Magnetic moments of LiAgMnF6 (P-3)

The starting structure is that of Li2MnF6 (P-3), with the Li on one of its sites replaced by Ag.

VASP relaxed the atoms and the lattice in PBE+U, with PBE PAW potentials (Li_sv, F, Mn_pv, Ag), a 520 eV cutoff, Gaussian smearing of 0.05 eV, U = 3.9 eV on Mn d and 5×5×3 k-points along the computed cell's own vectors. r2SCAN was run once at that geometry, with no U, from the same starting spins. The spins are collinear and spin–orbit coupling is left out, so no moment has an orbital part. An atom's moment is the part within a sphere round it, so the atoms' moments needn't add up to the cell's. In a test, such moments on V to Ni lay typically 0.2 to 0.4 μB from measured ordered moments. In a test, a search of spin orders like the one below ended with antiparallel spins for three in four known antiferromagnets, and with parallel ones for seven in eight ferromagnets.

Computing times, on virtual CPUs of a shared server
Method | k-points | Work | Runs | Total CPU time
PBE+U (VASP) | 5×5×3 | 1 cell of 18 atoms, relaxed | 12 | 2.6 h
r2SCAN (VASP) | 5×5×3 | 1 cell of 18 atoms, fixed geometry | 1 | 61 min
A total includes any relaxation, mostly from another method's geometry, and further runs for band edges, spin states, other properties or references, whose cells and meshes can differ.

A machine-learned potential finds that the relaxed structure, once disturbed, distorts and gains about 56 meV per atom or more. The PBE+U formation energy is against the pure elements, each relaxed by the same method but with no U on Mn. It includes the fitted corrections of Wang et al. (2021) that the Materials Project uses: −0.462 eV for each F and −1.668 eV for each Mn. In a test on known compounds, such values lay typically 0.05 eV per atom from measured enthalpies, and over 0.18 in one case of ten. It doesn't show whether the crystal is stable against other compounds.

Net spin moment of the 18-atom cell: PBE+U gives 6.00 μB, r2SCAN gives 6.00 μB
Formation energy: PBE+U gives −2.373 eV/atom
Volume: PBE+U gives 13.20 Å³ per atom

In PBE+U the state given has parallel spins, and a gap at the computed k-points. Its spins started with sizes of 5 μB on Mn. The crystal was first relaxed from a start with parallel spins, and one other pattern of signs was then tried at that geometry. The first state is the one given. The other had antiparallel spins that cancel, and lay 1 meV per atom of Mn above it. So small a difference leaves the true order open. The relaxation kept the symmetry of the atoms and their starting spins. Any distortions of under 0.02 Å were then averaged out.

The crystal is trigonal, P-3 (No. 147), with a = 5.623 Å, c = 8.676 Å. These and the sites are of the conventional cell, and the computed one has 18 atoms.

Element | Site | Position | Spin moment in PBE+U (μB) | Spin moment in r2SCAN (μB)
Li | 1a | 0, 0, 0 | 0.00 | 0.00
Li | 1b | 0, 0, 1/2 | 0.00 | 0.00
F | 6g | 0.3769, 0.2861, 0.3763 | −0.01 | 0.01
F | 6g | 0.3954, 0.0594, 0.1310 | −0.01 | 0.02
Mn | 2d | 2/3, 1/3, 0.2485 | 3.04 | 2.85
Ag | 2d | 1/3, 2/3, 0.3036 | −0.03 | 0.00